Relaxed structures: Ta7Ru6B8

In Ta7Ru6B8, one B atom in 16 (6-fold site) was replaced by C or Ga. All runs used one cell of 42 atoms, in which the atoms and the lattice relaxed.

Ta7Ru6B8 (P6/m), relaxed in r2SCAN:
{"group": "P6/m", "cell": {"a": 9.523, "c": 3.105}, "sites": [["B", "2c", "1/3", "2/3", 0], ["B", "6k", 0.0653, 0.8463, 0.5], ["Ru", "6k", 0.1536, 0.6398, 0.5], ["Ta", "1a", 0, 0, 0], ["Ta", "6j", 0.0866, 0.3626, 0]]}

Ta7Ru6B8 (P6/m), relaxed in PBEsol:
{"group": "P6/m", "cell": {"a": 9.47, "c": 3.104}, "sites": [["B", "2c", "1/3", "2/3", 0], ["B", "6k", 0.0654, 0.2196, 0.5], ["Ru", "6k", 0.1537, 0.5138, 0.5], ["Ta", "1a", 0, 0, 0], ["Ta", "6j", 0.0867, 0.7235, 0]]}

Ta7Ru6B8 (P6/m), relaxed in r2SCAN+SOC:
{"group": "P6/m", "cell": {"a": 9.521, "c": 3.104}, "sites": [["B", "2c", "1/3", "2/3", 0], ["B", "6k", 0.0653, 0.219, 0.5], ["Ru", "6k", 0.1535, 0.5138, 0.5], ["Ta", "1a", 0, 0, 0], ["Ta", "6j", 0.0866, 0.7242, 0]]}

Ta7Ru6B8 (P6/m), relaxed in HSE06:
{"group": "P6/m", "cell": {"a": 9.507, "c": 3.086}, "sites": [["B", "2c", "1/3", "2/3", 0], ["B", "6k", 0.0658, 0.8464, 0.5], ["Ru", "6k", 0.1541, 0.64, 0.5], ["Ta", "1a", 0, 0, 0], ["Ta", "6j", 0.0861, 0.363, 0]]}

Ta7Ru6B8 (P6/m), relaxed in HISS:
{"group": "P6/m", "cell": {"a": 9.471, "c": 3.081}, "sites": [["B", "2c", "1/3", "2/3", 0], ["B", "6k", 0.0659, 0.2202, 0.5], ["Ru", "6k", 0.1544, 0.514, 0.5], ["Ta", "1a", 0, 0, 0], ["Ta", "6j", 0.0859, 0.7231, 0]]}

C substituting for B (6-fold site) in Ta7Ru6B8 (P6/m), 1 in 16, relaxed in r2SCAN:
{"group": "P-6", "cell": {"a": 9.498, "c": 6.236}, "sites": [["B", "1b", 0, 0, 0.5], ["B", "1e", "2/3", "1/3", 0], ["B", "1f", "2/3", "1/3", 0.5], ["B", "6l", 0.114, 0.5129, 0.2512], ["B", "6l", 0.1796, 0.7322, 0.2504], ["C", "1a", 0, 0, 0], ["Ru", "6l", 0.1762, 0.1504, 0.2436], ["Ru", "6l", 0.4866, 0.1807, 0.2506], ["Ta", "1c", "1/3", "2/3", 0], ["Ta", "1d", "1/3", "2/3", 0.5], ["Ta", "3j", 0.0577, 0.3067, 0], ["Ta", "3j", 0.4203, 0.3913, 0], ["Ta", "3k", 0.0573, 0.3031, 0.5], ["Ta", "3k", 0.4189, 0.3893, 0.5]]}

C substituting for B (6-fold site) in Ta7Ru6B8 (P6/m), 1 in 16, relaxed in PBEsol:
{"group": "P-6", "cell": {"a": 9.447, "c": 6.232}, "sites": [["B", "1c", "1/3", "2/3", 0], ["B", "1d", "1/3", "2/3", 0.5], ["B", "1f", "2/3", "1/3", 0.5], ["B", "6l", 0.0657, 0.8458, 0.2515], ["B", "6l", 0.2199, 0.0657, 0.2504], ["C", "1e", "2/3", "1/3", 0], ["Ru", "6l", 0.1535, 0.6394, 0.2512], ["Ru", "6l", 0.5164, 0.1572, 0.2418], ["Ta", "1a", 0, 0, 0], ["Ta", "1b", 0, 0, 0.5], ["Ta", "3j", 0.0873, 0.3629, 0], ["Ta", "3j", 0.3603, 0.2763, 0], ["Ta", "3k", 0.0852, 0.3635, 0.5], ["Ta", "3k", 0.3646, 0.2766, 0.5]]}

C substituting for B (6-fold site) in Ta7Ru6B8 (P6/m), 1 in 16, relaxed in r2SCAN+SOC:
{"group": "P-6", "cell": {"a": 9.495, "c": 6.236}, "sites": [["B", "1c", "1/3", "2/3", 0], ["B", "1d", "1/3", "2/3", 0.5], ["B", "1f", "2/3", "1/3", 0.5], ["B", "6l", 0.0656, 0.2194, 0.2511], ["B", "6l", 0.2193, 0.1538, 0.2503], ["C", "1e", "2/3", "1/3", 0], ["Ru", "6l", 0.1533, 0.514, 0.2506], ["Ru", "6l", 0.5163, 0.3591, 0.2437], ["Ta", "1a", 0, 0, 0], ["Ta", "1b", 0, 0, 0.5], ["Ta", "3j", 0.0869, 0.7247, 0], ["Ta", "3j", 0.3599, 0.0844, 0], ["Ta", "3k", 0.0855, 0.7228, 0.5], ["Ta", "3k", 0.3634, 0.0875, 0.5]]}

C substituting for B (6-fold site) in Ta7Ru6B8 (P6/m), 1 in 16, relaxed in HSE06:
{"group": "P-6", "cell": {"a": 9.512, "c": 6.159}, "sites": [["B", "1b", 0, 0, 0.5], ["B", "1e", "2/3", "1/3", 0], ["B", "1f", "2/3", "1/3", 0.5], ["B", "6l", 0.1143, 0.5135, 0.2509], ["B", "6l", 0.1799, 0.7324, 0.2502], ["C", "1a", 0, 0, 0], ["Ru", "6l", 0.1767, 0.1498, 0.2439], ["Ru", "6l", 0.487, 0.1813, 0.2503], ["Ta", "1c", "1/3", "2/3", 0], ["Ta", "1d", "1/3", "2/3", 0.5], ["Ta", "3j", 0.0573, 0.3069, 0], ["Ta", "3j", 0.42, 0.391, 0], ["Ta", "3k", 0.0571, 0.3039, 0.5], ["Ta", "3k", 0.4189, 0.3895, 0.5]]}

C substituting for B (6-fold site) in Ta7Ru6B8 (P6/m), 1 in 16, relaxed in HISS:
{"group": "P-6", "cell": {"a": 9.473, "c": 6.149}, "sites": [["B", "1c", "1/3", "2/3", 0], ["B", "1d", "1/3", "2/3", 0.5], ["B", "1f", "2/3", "1/3", 0.5], ["B", "6l", 0.0661, 0.2197, 0.2508], ["B", "6l", 0.2199, 0.1539, 0.2502], ["C", "1e", "2/3", "1/3", 0], ["Ru", "6l", 0.1541, 0.5144, 0.2502], ["Ru", "6l", 0.5167, 0.3595, 0.2447], ["Ta", "1a", 0, 0, 0], ["Ta", "1b", 0, 0, 0.5], ["Ta", "3j", 0.0864, 0.7241, 0], ["Ta", "3j", 0.3598, 0.0836, 0], ["Ta", "3k", 0.0853, 0.7227, 0.5], ["Ta", "3k", 0.3623, 0.0859, 0.5]]}

Ga substituting for B (6-fold site) in Ta7Ru6B8 (P6/m), 1 in 16, relaxed in r2SCAN:
{"group": "P-6", "cell": {"a": 9.476, "c": 6.408}, "sites": [["B", "1c", "1/3", "2/3", 0], ["B", "1d", "1/3", "2/3", 0.5], ["B", "1f", "2/3", "1/3", 0.5], ["B", "6l", 0.0662, 0.2195, 0.2486], ["B", "6l", 0.2206, 0.155, 0.2505], ["Ga", "1e", "2/3", "1/3", 0], ["Ru", "6l", 0.1571, 0.5128, 0.2439], ["Ru", "6l", 0.5061, 0.3588, 0.2756], ["Ta", "1a", 0, 0, 0], ["Ta", "1b", 0, 0, 0.5], ["Ta", "3j", 0.083, 0.7198, 0], ["Ta", "3j", 0.3584, 0.0833, 0], ["Ta", "3k", 0.091, 0.7262, 0.5], ["Ta", "3k", 0.3605, 0.0822, 0.5]]}

Ga substituting for B (6-fold site) in Ta7Ru6B8 (P6/m), 1 in 16, relaxed in PBEsol:
{"group": "P-6", "cell": {"a": 9.437, "c": 6.388}, "sites": [["B", "1b", 0, 0, 0.5], ["B", "1e", "2/3", "1/3", 0], ["B", "1f", "2/3", "1/3", 0.5], ["B", "6l", 0.1135, 0.5131, 0.2484], ["B", "6l", 0.1781, 0.7324, 0.2505], ["Ga", "1a", 0, 0, 0], ["Ru", "6l", 0.1863, 0.1605, 0.2758], ["Ru", "6l", 0.4903, 0.1797, 0.2443], ["Ta", "1c", "1/3", "2/3", 0], ["Ta", "1d", "1/3", "2/3", 0.5], ["Ta", "3j", 0.0578, 0.3076, 0], ["Ta", "3j", 0.4164, 0.3861, 0], ["Ta", "3k", 0.0549, 0.3062, 0.5], ["Ta", "3k", 0.4247, 0.393, 0.5]]}

Ga substituting for B (6-fold site) in Ta7Ru6B8 (P6/m), 1 in 16, relaxed in r2SCAN+SOC:
{"group": "P-6", "cell": {"a": 9.476, "c": 6.405}, "sites": [["B", "1c", "1/3", "2/3", 0], ["B", "1d", "1/3", "2/3", 0.5], ["B", "1f", "2/3", "1/3", 0.5], ["B", "6l", 0.0662, 0.2195, 0.2487], ["B", "6l", 0.2206, 0.155, 0.2505], ["Ga", "1e", "2/3", "1/3", 0], ["Ru", "6l", 0.157, 0.5127, 0.2441], ["Ru", "6l", 0.506, 0.3588, 0.2755], ["Ta", "1a", 0, 0, 0], ["Ta", "1b", 0, 0, 0.5], ["Ta", "3j", 0.083, 0.72, 0], ["Ta", "3j", 0.3582, 0.0833, 0], ["Ta", "3k", 0.091, 0.7264, 0.5], ["Ta", "3k", 0.3604, 0.0823, 0.5]]}

Ga substituting for B (6-fold site) in Ta7Ru6B8 (P6/m), 1 in 16, relaxed in HSE06:
{"group": "P-6", "cell": {"a": 9.414, "c": 6.449}, "sites": [["B", "1c", "1/3", "2/3", 0], ["B", "1d", "1/3", "2/3", 0.5], ["B", "1f", "2/3", "1/3", 0.5], ["B", "6l", 0.0673, 0.8463, 0.2488], ["B", "6l", 0.2216, 0.0664, 0.2519], ["Ga", "1e", "2/3", "1/3", 0], ["Ru", "6l", 0.1588, 0.6464, 0.237], ["Ru", "6l", 0.5062, 0.1502, 0.2789], ["Ta", "1a", 0, 0, 0], ["Ta", "1b", 0, 0, 0.5], ["Ta", "3j", 0.0795, 0.3632, 0], ["Ta", "3j", 0.3587, 0.276, 0], ["Ta", "3k", 0.0917, 0.3682, 0.5], ["Ta", "3k", 0.3613, 0.2816, 0.5]]}

Ga substituting for B (6-fold site) in Ta7Ru6B8 (P6/m), 1 in 16, relaxed in HISS:
{"group": "P-6", "cell": {"a": 9.382, "c": 6.433}, "sites": [["B", "1b", 0, 0, 0.5], ["B", "1e", "2/3", "1/3", 0], ["B", "1f", "2/3", "1/3", 0.5], ["B", "6l", 0.1121, 0.5993, 0.2488], ["B", "6l", 0.178, 0.4449, 0.2521], ["Ga", "1a", 0, 0, 0], ["Ru", "6l", 0.1827, 0.0222, 0.2791], ["Ru", "6l", 0.492, 0.3132, 0.2364], ["Ta", "1c", "1/3", "2/3", 0], ["Ta", "1d", "1/3", "2/3", 0.5], ["Ta", "3j", 0.0574, 0.7494, 0], ["Ta", "3j", 0.4123, 0.0298, 0], ["Ta", "3k", 0.0514, 0.7463, 0.5], ["Ta", "3k", 0.4248, 0.035, 0.5]]}
